Relaxed structures: LiGaSe2

Films of LiGaSe2 with (11-20) faces were cut to different thicknesses. Each has the bulk's composition, and bare surfaces. Indices refer to the conventional cell of the ordered crystal (R3m). The in-plane lattice was held at the bulk's, and all atoms relaxed.

The (11-20) surface of LiGaSe2 (R3m), 12.2 Å film, relaxed in PBE (GPAW):
24
Lattice="7.1849 0 0 -2.2887 6.6404 0 0 0 23.1252" pbc="T T F"
Se 3.825 2.554 5.91
Li 3.663 0.209 6.714
Se -1.071 5.831 6.654
Ga 5.617 3.493 6.97
Li 2.683 3.267 8.139
Se 2.53 5.721 8.516
Ga 4.718 6.529 8.538
Se 0.058 2.461 8.571
Se 3.629 2.455 10.351
Ga 5.819 3.218 10.579
Se -1.108 5.782 10.606
Li 1.542 6.623 10.626
Se 0.037 2.462 12.519
Li 2.686 3.302 12.499
Ga 4.674 6.538 12.546
Se 2.484 5.775 12.774
Se 3.674 2.401 14.609
Ga 5.862 3.209 14.587
Se -1.086 5.782 14.554
Li 1.538 6.587 14.986
Ga 6.762 0.173 16.155
Li 2.518 3.529 16.412
Se 0.074 2.511 16.471
Se 2.681 5.874 17.215

The (11-20) surface of LiGaSe2 (R3m), 16.2 Å film, relaxed in PBE (GPAW):
32
Lattice="7.1849 0 0 -2.2887 6.6404 0 0 0 27.1753" pbc="T T F"
Se 3.895 2.591 5.873
Li 3.715 0.245 6.643
Se -1.016 5.849 6.699
Ga 5.659 3.512 6.995
Li 2.703 3.282 8.085
Se 2.552 5.734 8.437
Se 0.078 2.471 8.619
Ga 4.738 6.538 8.562
Se 3.623 2.474 10.303
Li 3.8 0.003 10.498
Ga 5.805 3.231 10.605
Se -1.124 5.787 10.654
Li 2.626 3.32 12.423
Se -0.009 2.443 12.582
Se 2.41 5.775 12.623
Ga 4.611 6.51 12.595
Se 3.554 2.455 14.553
Ga 5.755 3.19 14.58
Se -1.153 5.763 14.593
Li 3.77 -0.001 14.752
Se 0.02 2.467 16.522
Ga 4.661 6.551 16.571
Li 2.655 3.323 16.677
Se 2.479 5.794 16.872
Ga 5.883 3.217 18.613
Se -1.066 5.792 18.557
Se 3.697 2.414 18.738
Li 1.559 6.602 19.09
Ga 6.803 0.192 20.18
Se 0.128 2.529 20.476
Li 2.57 3.565 20.533
Se 2.75 5.911 21.302
